Relaxed structures: TaNiGa

In TaNiGa, every Ga atom was replaced by Al, Si or Ge. Each began in the structure of TaNiGa, and the atoms and the lattice relaxed within its symmetry.

TaNiGa (P-6m2), relaxed in LDA (GPAW):
{"group": "P-6m2", "cell": {"a": 4.086, "c": 2.829}, "sites": [["Ga", "1d", "1/3", "2/3", 0.5], ["Ni", "1b", 0, 0, 0.5], ["Ta", "1e", "2/3", "1/3", 0]]}

TaNiGa (P-6m2), relaxed in OFR2 (VASP):
{"group": "P-6m2", "cell": {"a": 4.114, "c": 2.85}, "sites": [["Ga", "1d", "1/3", "2/3", 0.5], ["Ni", "1b", 0, 0, 0.5], ["Ta", "1e", "2/3", "1/3", 0]]}

TaNiAl (P-6m2), relaxed in PBEsol (our DFT code):
{"group": "P-6m2", "cell": {"a": 4.151, "c": 2.845}, "sites": [["Al", "1d", "1/3", "2/3", 0.5], ["Ni", "1b", 0, 0, 0.5], ["Ta", "1e", "2/3", "1/3", 0]]}

TaNiAl (P-6m2), relaxed in LDA (GPAW):
{"group": "P-6m2", "cell": {"a": 4.114, "c": 2.821}, "sites": [["Al", "1d", "1/3", "2/3", 0.5], ["Ni", "1b", 0, 0, 0.5], ["Ta", "1e", "2/3", "1/3", 0]]}

TaNiAl (P-6m2), relaxed in OFR2 (VASP):
{"group": "P-6m2", "cell": {"a": 4.152, "c": 2.846}, "sites": [["Al", "1d", "1/3", "2/3", 0.5], ["Ni", "1b", 0, 0, 0.5], ["Ta", "1e", "2/3", "1/3", 0]]}

TaNiSi (P-6m2), unstable to distortion according to a learned potential, relaxed in r2SCAN (our DFT code):
{"group": "P-6m2", "cell": {"a": 3.924, "c": 3.021}, "sites": [["Ni", "1b", 0, 0, 0.5], ["Si", "1d", "1/3", "2/3", 0.5], ["Ta", "1e", "2/3", "1/3", 0]]}

TaNiSi (P-6m2), unstable to distortion according to a learned potential, relaxed in PBEsol (our DFT code):
{"group": "P-6m2", "cell": {"a": 3.926, "c": 2.995}, "sites": [["Ni", "1b", 0, 0, 0.5], ["Si", "1d", "1/3", "2/3", 0.5], ["Ta", "1e", "2/3", "1/3", 0]]}

TaNiSi (P-6m2), unstable to distortion according to a learned potential, relaxed in LDA (GPAW):
{"group": "P-6m2", "cell": {"a": 3.895, "c": 2.978}, "sites": [["Ni", "1b", 0, 0, 0.5], ["Si", "1d", "1/3", "2/3", 0.5], ["Ta", "1e", "2/3", "1/3", 0]]}

TaNiSi (P-6m2), unstable to distortion according to a learned potential, relaxed in OFR2 (VASP):
{"group": "P-6m2", "cell": {"a": 3.923, "c": 3.001}, "sites": [["Ni", "1b", 0, 0, 0.5], ["Si", "1d", "1/3", "2/3", 0.5], ["Ta", "1e", "2/3", "1/3", 0]]}

TaNiGe (P-6m2), unstable to distortion according to a learned potential, relaxed in PBEsol (our DFT code):
{"group": "P-6m2", "cell": {"a": 4.038, "c": 2.961}, "sites": [["Ge", "1d", "1/3", "2/3", 0.5], ["Ni", "1b", 0, 0, 0.5], ["Ta", "1e", "2/3", "1/3", 0]]}

TaNiGe (P-6m2), unstable to distortion according to a learned potential, relaxed in LDA (GPAW):
{"group": "P-6m2", "cell": {"a": 4.002, "c": 2.943}, "sites": [["Ge", "1d", "1/3", "2/3", 0.5], ["Ni", "1b", 0, 0, 0.5], ["Ta", "1e", "2/3", "1/3", 0]]}

TaNiGe (P-6m2), unstable to distortion according to a learned potential, relaxed in OFR2 (VASP):
{"group": "P-6m2", "cell": {"a": 4.037, "c": 2.968}, "sites": [["Ge", "1d", "1/3", "2/3", 0.5], ["Ni", "1b", 0, 0, 0.5], ["Ta", "1e", "2/3", "1/3", 0]]}

TaNiAl (P-6m2), held on the lattice of TaNiGa, spin-polarized, relaxed in r2SCAN (our DFT code):
{"group": "P-6m2", "cell": {"a": 4.128, "c": 2.867}, "sites": [["Al", "1d", "1/3", "2/3", 0.5], ["Ni", "1b", 0, 0, 0.5], ["Ta", "1e", "2/3", "1/3", 0]]}

TaNiAl (P-6m2), held on the lattice of TaNiGa, spin-polarized, relaxed in PBEsol (our DFT code):
{"group": "P-6m2", "cell": {"a": 4.116, "c": 2.85}, "sites": [["Al", "1d", "1/3", "2/3", 0.5], ["Ni", "1b", 0, 0, 0.5], ["Ta", "1e", "2/3", "1/3", 0]]}

TaNiAl (P-6m2), held on the lattice of TaNiGa, spin-polarized, relaxed in LDA (GPAW):
{"group": "P-6m2", "cell": {"a": 4.086, "c": 2.829}, "sites": [["Al", "1d", "1/3", "2/3", 0.5], ["Ni", "1b", 0, 0, 0.5], ["Ta", "1e", "2/3", "1/3", 0]]}

TaNiAl (P-6m2), held on the lattice of TaNiGa, spin-polarized, relaxed in OFR2 (VASP):
{"group": "P-6m2", "cell": {"a": 4.114, "c": 2.85}, "sites": [["Al", "1d", "1/3", "2/3", 0.5], ["Ni", "1b", 0, 0, 0.5], ["Ta", "1e", "2/3", "1/3", 0]]}
